Relaxed structures: RbVBr3

Films of RbVBr3 with (10-10) faces were cut to different thicknesses. Each has the bulk's composition, and bare surfaces. The in-plane lattice was held at the bulk's, and all atoms relaxed.

RbVBr3 (P63/mmc), spin-polarized, relaxed in r2SCAN (VASP):
{"group": "P6_3/mmc", "cell": {"a": 7.454, "c": 6.451}, "sites": [["Br", "6h", 0.1623, 0.3246, 0.25], ["Rb", "2d", "1/3", "2/3", 0.75], ["V", "2a", 0, 0, 0]]}

RbVBr3 (P63/mmc), spin-polarized, relaxed in PBEsol (Quantum ESPRESSO):
{"group": "P6_3/mmc", "cell": {"a": 7.302, "c": 6.369}, "sites": [["Br", "6h", 0.1621, 0.3241, 0.25], ["Rb", "2d", "1/3", "2/3", 0.75], ["V", "2a", 0, 0, 0]]}

The (10-10) surface of RbVBr3 (P63/mmc), 6.3 Å film, spin-polarized, relaxed in r2SCAN (VASP):
10
Lattice="6.4506 0 0 0 7.4536 0 0 0 17.2197" pbc="T T F"
Br 4.838 3.727 6.527
Rb 4.838 0 6.846
Br 1.613 1.91 7.517
Br 1.613 5.544 7.517
V 0 3.727 8.61
V 3.225 3.727 8.61
Br 4.838 1.91 9.703
Br 4.838 5.544 9.703
Rb 1.613 0 10.373
Br 1.613 3.727 10.693

The (10-10) surface of RbVBr3 (P63/mmc), 6.3 Å film, spin-polarized, relaxed in PBEsol (Quantum ESPRESSO):
10
Lattice="6.3686 0 0 0 7.3022 0 0 0 17.2197" pbc="T T F"
Br 4.776 3.651 6.573
Rb 4.776 0 6.888
Br 1.592 1.882 7.53
Br 1.592 5.421 7.53
V 0 3.651 8.61
V 3.184 3.651 8.61
Br 4.776 1.882 9.69
Br 4.776 5.421 9.69
Rb 1.592 0 10.331
Br 1.592 3.651 10.647

The (10-10) surface of RbVBr3 (P63/mmc), 12.7 Å film, spin-polarized, relaxed in r2SCAN (VASP):
20
Lattice="6.4506 0 0 0 7.4536 0 0 0 23.5493" pbc="T T F"
Br 4.838 3.727 6.426
Rb 4.838 0 6.785
Br 1.613 1.885 7.475
Br 1.613 5.568 7.475
V 0.008 3.727 8.497
V 3.217 3.727 8.497
Br 4.838 1.936 9.614
Br 4.838 5.518 9.614
Br 1.613 3.727 10.609
Rb 1.613 0 10.689
Br 4.838 0 12.941
Rb 4.838 3.727 12.86
Br 1.613 1.791 13.935
Br 1.613 5.662 13.935
V 3.234 0 15.052
V 6.442 0 15.052
Br 4.838 1.842 16.075
Br 4.838 5.612 16.075
Rb 1.613 3.727 16.764
Br 1.613 0 17.123

The (10-10) surface of RbVBr3 (P63/mmc), 12.7 Å film, spin-polarized, relaxed in PBEsol (Quantum ESPRESSO):
20
Lattice="6.3686 0 0 0 7.3022 0 0 0 23.5493" pbc="T T F"
Br 4.776 3.651 6.545
Rb 4.776 0 6.893
Br 1.592 1.856 7.562
Br 1.592 5.446 7.562
V 0.006 3.651 8.572
V 3.178 3.651 8.572
Br 4.776 1.901 9.667
Br 4.776 5.401 9.667
Br 1.592 3.651 10.634
Rb 1.592 0 10.693
Br 4.776 0 12.915
Rb 4.776 3.651 12.856
Br 1.592 1.75 13.882
Br 1.592 5.552 13.882
V 3.19 0 14.977
V 6.363 0 14.977
Br 4.776 1.795 15.987
Br 4.776 5.507 15.987
Rb 1.592 3.651 16.656
Br 1.592 0 17.004

The (10-10) surface of RbVBr3 (P63/mmc), 19.0 Å film, spin-polarized, relaxed in r2SCAN (VASP):
30
Lattice="6.4506 0 0 0 7.4536 0 0 0 29.8788" pbc="T T F"
Br 4.838 3.727 6.37
Rb 4.838 0 6.728
Br 1.613 1.885 7.419
Br 1.613 5.569 7.419
V 0.009 3.727 8.442
V 3.217 3.727 8.442
Br 4.838 1.936 9.555
Br 4.838 5.518 9.555
Rb 1.613 0 10.636
Br 1.613 3.727 10.552
Br 4.838 0 12.844
Rb 4.838 3.727 12.79
Br 1.613 1.815 13.89
Br 1.613 5.639 13.89
V 0 0 14.939
V 3.225 0 14.939
Br 4.838 1.815 15.989
Br 4.838 5.639 15.989
Br 1.613 0 17.034
Rb 1.613 3.727 17.089
Rb 4.838 0 19.243
Br 4.838 3.727 19.327
Br 1.613 1.936 20.324
Br 1.613 5.518 20.324
V 3.234 3.727 21.437
V 6.442 3.727 21.437
Br 4.838 1.885 22.46
Br 4.838 5.569 22.46
Rb 1.613 0 23.151
Br 1.613 3.727 23.509

The (10-10) surface of RbVBr3 (P63/mmc), 19.0 Å film, spin-polarized, relaxed in PBEsol (Quantum ESPRESSO):
30
Lattice="6.3686 0 0 0 7.3022 0 0 0 29.8788" pbc="T T F"
Br 4.776 3.651 6.551
Rb 4.776 0 6.898
Br 1.592 1.855 7.57
Br 1.592 5.447 7.57
V 0.007 3.651 8.577
V 3.178 3.651 8.577
Br 4.776 1.901 9.671
Br 4.776 5.401 9.671
Br 1.592 3.651 10.64
Rb 1.592 0 10.717
Br 4.776 0 12.891
Rb 4.776 3.651 12.85
Br 1.592 1.775 13.911
Br 1.592 5.528 13.911
V 0 0 14.939
V 3.184 0 14.939
Br 4.776 1.775 15.968
Br 4.776 5.528 15.968
Br 1.592 0 16.988
Rb 1.592 3.651 17.029
Rb 4.776 0 19.162
Br 4.776 3.651 19.239
Br 1.592 1.901 20.208
Br 1.592 5.401 20.208
V 3.191 3.651 21.302
V 6.362 3.651 21.302
Br 4.776 1.855 22.309
Br 4.776 5.447 22.309
Rb 1.592 0 22.981
Br 1.592 3.651 23.328
